Relaxed structures: Pd5Al3

One point defect at a time was put into Pd5Al3: Al-on-Pd antisite (next to 6 Al and 7 Pd); Pd vacancy (next to 5 Al and 7 Pd). The perfect cell has 32 atoms. Its lattice was held, and the atoms relaxed.

Pd5Al3 (Pbam), relaxed in PBEsol (VASP):
{"group": "Pbam", "cell": {"a": 5.358, "b": 10.496, "c": 4.015}, "sites": [["Al", "2a", 0, 0, 0], ["Al", "4h", 0.1664, 0.3575, 0.5], ["Pd", "2c", 0, 0.5, 0], ["Pd", "4g", 0.089, 0.7656, 0], ["Pd", "4h", 0.1893, 0.1062, 0.5]]}

A neutral Al-on-Pd antisite (next to 6 Al and 7 Pd) in Pd5Al3 (Pbam), 32-atom cell, relaxed in PBEsol (VASP):
32
Lattice="-5.3578 0 -4.0155 5.3578 0 -4.0155 0 -10.4955 0" pbc="T T T"
Al 1.116 -9.232 -6.023
Al -1.872 -9.025 -6.023
Al 0.929 -6.553 -6.023
Pd -1.691 -6.353 -6.023
Pd 1.681 -4.126 -6.023
Al -0.88 -3.751 -6.023
Al 1.747 -1.577 -6.023
Pd -1.076 -1.083 -6.023
Pd -0.348 -8.017 -4.163
Pd 2.322 -7.791 -4.12
Pd 2.494 -0.061 -4.113
Al -2.689 -5.279 -4.014
Al 2.669 -5.279 -4.017
Pd -0.013 -5.201 -4.003
Pd -2.194 -2.822 -4.036
Pd 3.164 -2.822 -3.995
Pd -4.873 -2.429 -4.023
Pd 0.485 -2.429 -4.008
Al -0.164 -0.02 -3.99
Al 5.193 -0.02 -4.041
Pd 5.01 -8.017 -3.868
Pd -3.036 -7.791 -3.911
Pd -2.864 -0.061 -3.918
Pd 0.974 -9.407 -2.008
Al -1.558 -8.94 -2.008
Al 0.961 -6.785 -2.008
Pd -1.596 -6.329 -2.008
Pd 1.675 -4.152 -2.008
Al -0.88 -3.738 -2.008
Al 1.762 -1.504 -2.008
Pd -1.079 -1.141 -2.008
Pd -0.013 -5.201 -0.013

A neutral Pd vacancy (next to 5 Al and 7 Pd) in Pd5Al3 (Pbam), 32-atom cell, relaxed in PBEsol (VASP):
31
Lattice="-5.3578 0 -4.0155 5.3578 0 -4.0155 0 -10.4955 0" pbc="T T T"
Al 0.865 -6.766 -6.061
Pd 1.009 -9.373 -6.037
Al -1.751 -8.978 -5.979
Pd -1.69 -6.377 -6.044
Pd 1.651 -4.132 -6.027
Al -0.89 -3.755 -6.008
Al 1.807 -1.491 -5.999
Pd -0.988 -1.097 -6.014
Al 5.352 -10.478 -4.015
Al 0.014 -10.397 -4.015
Pd 2.697 -10.446 -4.015
Pd 4.863 -8.018 -4.015
Pd -3.039 -7.792 -4.015
Pd 2.066 -7.689 -4.015
Al -2.691 -5.295 -4.015
Pd 0.017 -5.345 -4.015
Al 2.643 -5.247 -4.015
Pd 5.312 -5.209 -4.015
Pd -2.19 -2.823 -4.015
Pd 3.166 -2.773 -4.015
Pd 0.471 -2.453 -4.015
Pd -4.856 -2.429 -4.015
Pd -2.66 -0.057 -4.015
Al -1.751 -8.978 -2.052
Pd 1.009 -9.373 -1.994
Al 0.865 -6.766 -1.97
Pd -1.69 -6.377 -1.987
Pd 1.651 -4.132 -2.004
Al -0.89 -3.755 -2.023
Al 1.807 -1.491 -2.032
Pd -0.988 -1.097 -2.017
